Relaxed structures: W2Mo2Se3Te5

One point defect at a time was put into W2Mo2Se3Te5: Se vacancy (site 3 of 3); W-on-Mo antisite (site 1 of 2); Te vacancy (site 1 of 5). The perfect cell has 36 atoms. Its lattice was held, and the atoms relaxed.

W2Mo2Se3Te5 (P3m1), relaxed in r2SCAN+rVV10 (VASP):
{"group": "P3m1", "cell": {"a": 3.454, "c": 27.585}, "sites": [["Mo", "1b", "1/3", "2/3", 0.6296], ["Mo", "1c", "2/3", "1/3", 0.8757], ["Se", "1b", "1/3", "2/3", 0.4408], ["Se", "1b", "1/3", "2/3", 0.9335], ["Se", "1c", "2/3", "1/3", 0.6874], ["Te", "1b", "1/3", "2/3", 0.3157], ["Te", "1b", "1/3", "2/3", 0.8088], ["Te", "1c", "2/3", "1/3", 0.0544], ["Te", "1c", "2/3", "1/3", 0.1876], ["Te", "1c", "2/3", "1/3", 0.5627], ["W", "1b", "1/3", "2/3", 0.1211], ["W", "1c", "2/3", "1/3", 0.3827]]}

A neutral Se vacancy (site 3 of 3) in W2Mo2Se3Te5 (P3m1), 36-atom cell, relaxed in r2SCAN+rVV10 (VASP):
{"group": "P31m", "cell": {"a": 5.983, "c": 27.585}, "sites": [["Mo", "1a", 0, 0, 0.3712], ["Mo", "2b", "1/3", "2/3", 0.3715], ["Mo", "3c", 0, 0.6667, 0.1247], ["Se", "1a", 0, 0, 0.0669], ["Se", "2b", "1/3", "2/3", 0.0669], ["Se", "2b", "1/3", "2/3", 0.5594], ["Se", "3c", 0, 0.6663, 0.3135], ["Te", "1a", 0, 0, 0.1917], ["Te", "1a", 0, 0, 0.6861], ["Te", "2b", "1/3", "2/3", 0.1917], ["Te", "2b", "1/3", "2/3", 0.6806], ["Te", "3c", 0, 0.6663, 0.8121], ["Te", "3c", 0, 0.6668, 0.9454], ["Te", "3c", 0, 0.6675, 0.4383], ["W", "1a", 0, 0, 0.8786], ["W", "2b", "1/3", "2/3", 0.8787], ["W", "3c", 0, 0.6901, 0.616]]}

A neutral Se vacancy (site 3 of 3) in W2Mo2Se3Te5 (P3m1), 36-atom cell, relaxed in rev-vdW-DF2 (VASP):
{"group": "P31m", "cell": {"a": 5.971, "c": 27.347}, "sites": [["Mo", "1a", 0, 0, 0.3709], ["Mo", "2b", "1/3", "2/3", 0.3712], ["Mo", "3c", 0, 0.6667, 0.1246], ["Se", "1a", 0, 0, 0.0657], ["Se", "2b", "1/3", "2/3", 0.0657], ["Se", "2b", "1/3", "2/3", 0.5586], ["Se", "3c", 0, 0.6663, 0.3121], ["Te", "1a", 0, 0, 0.1928], ["Te", "1a", 0, 0, 0.6882], ["Te", "2b", "1/3", "2/3", 0.1928], ["Te", "2b", "1/3", "2/3", 0.682], ["Te", "3c", 0, 0.6662, 0.8106], ["Te", "3c", 0, 0.6668, 0.9466], ["Te", "3c", 0, 0.6676, 0.4392], ["W", "1a", 0, 0, 0.8785], ["W", "2b", "1/3", "2/3", 0.8786], ["W", "3c", 0, 0.6913, 0.6162]]}

A neutral W-on-Mo antisite (site 1 of 2) in W2Mo2Se3Te5 (P3m1), 36-atom cell, relaxed in r2SCAN+rVV10 (VASP):
{"group": "P31m", "cell": {"a": 5.983, "c": 27.585}, "sites": [["Mo", "2b", "1/3", "2/3", 0.1247], ["Mo", "3c", 0, 0.3333, 0.3704], ["Se", "1a", 0, 0, 0.3125], ["Se", "2b", "1/3", "2/3", 0.3125], ["Se", "3c", 0, 0.3324, 0.0667], ["Se", "3c", 0, 0.3333, 0.559], ["Te", "1a", 0, 0, 0.4373], ["Te", "1a", 0, 0, 0.8124], ["Te", "1a", 0, 0, 0.9457], ["Te", "2b", "1/3", "2/3", 0.4373], ["Te", "2b", "1/3", "2/3", 0.8124], ["Te", "2b", "1/3", "2/3", 0.9456], ["Te", "3c", 0, 0.3333, 0.6841], ["Te", "3c", 0, 0.3335, 0.1915], ["W", "1a", 0, 0, 0.1242], ["W", "1a", 0, 0, 0.6171], ["W", "2b", "1/3", "2/3", 0.6171], ["W", "3c", 0, 0.3333, 0.8789]]}

A neutral W-on-Mo antisite (site 1 of 2) in W2Mo2Se3Te5 (P3m1), 36-atom cell, relaxed in rev-vdW-DF2 (VASP):
{"group": "P31m", "cell": {"a": 5.971, "c": 27.347}, "sites": [["Mo", "2b", "1/3", "2/3", 0.1245], ["Mo", "3c", 0, 0.3333, 0.3704], ["Se", "1a", 0, 0, 0.3115], ["Se", "2b", "1/3", "2/3", 0.3115], ["Se", "3c", 0, 0.3329, 0.0654], ["Se", "3c", 0, 0.3333, 0.558], ["Te", "1a", 0, 0, 0.4386], ["Te", "1a", 0, 0, 0.8107], ["Te", "1a", 0, 0, 0.9467], ["Te", "2b", "1/3", "2/3", 0.4386], ["Te", "2b", "1/3", "2/3", 0.8108], ["Te", "2b", "1/3", "2/3", 0.9467], ["Te", "3c", 0, 0.3333, 0.6857], ["Te", "3c", 0, 0.3338, 0.1926], ["W", "1a", 0, 0, 0.1241], ["W", "1a", 0, 0, 0.6173], ["W", "2b", "1/3", "2/3", 0.6173], ["W", "3c", 0, 0.3333, 0.8786]]}

A neutral Te vacancy (site 1 of 5) in W2Mo2Se3Te5 (P3m1), 36-atom cell, relaxed in r2SCAN+rVV10 (VASP):
{"group": "P31m", "cell": {"a": 5.983, "c": 27.585}, "sites": [["Mo", "1a", 0, 0, 0.3698], ["Mo", "2b", "1/3", "2/3", 0.3697], ["Mo", "3c", 0, 0.6653, 0.1253], ["Se", "1a", 0, 0, 0.0696], ["Se", "1a", 0, 0, 0.5586], ["Se", "2b", "1/3", "2/3", 0.0671], ["Se", "2b", "1/3", "2/3", 0.5586], ["Se", "3c", 0, 0.6672, 0.3119], ["Te", "1a", 0, 0, 0.6837], ["Te", "2b", "1/3", "2/3", 0.1928], ["Te", "2b", "1/3", "2/3", 0.6837], ["Te", "3c", 0, 0.6665, 0.4367], ["Te", "3c", 0, 0.6666, 0.8123], ["Te", "3c", 0, 0.6669, 0.9456], ["W", "1a", 0, 0, 0.8788], ["W", "2b", "1/3", "2/3", 0.8789], ["W", "3c", 0, 0.6667, 0.6166]]}

A neutral Te vacancy (site 1 of 5) in W2Mo2Se3Te5 (P3m1), 36-atom cell, relaxed in rev-vdW-DF2 (VASP):
{"group": "P31m", "cell": {"a": 5.971, "c": 27.347}, "sites": [["Mo", "1a", 0, 0, 0.3699], ["Mo", "2b", "1/3", "2/3", 0.3698], ["Mo", "3c", 0, 0.6676, 0.125], ["Se", "1a", 0, 0, 0.0675], ["Se", "1a", 0, 0, 0.5578], ["Se", "2b", "1/3", "2/3", 0.066], ["Se", "2b", "1/3", "2/3", 0.5578], ["Se", "3c", 0, 0.6672, 0.3109], ["Te", "1a", 0, 0, 0.6855], ["Te", "2b", "1/3", "2/3", 0.1936], ["Te", "2b", "1/3", "2/3", 0.6855], ["Te", "3c", 0, 0.6665, 0.438], ["Te", "3c", 0, 0.6666, 0.8108], ["Te", "3c", 0, 0.6669, 0.9468], ["W", "1a", 0, 0, 0.8786], ["W", "2b", "1/3", "2/3", 0.8787], ["W", "3c", 0, 0.6667, 0.6171]]}
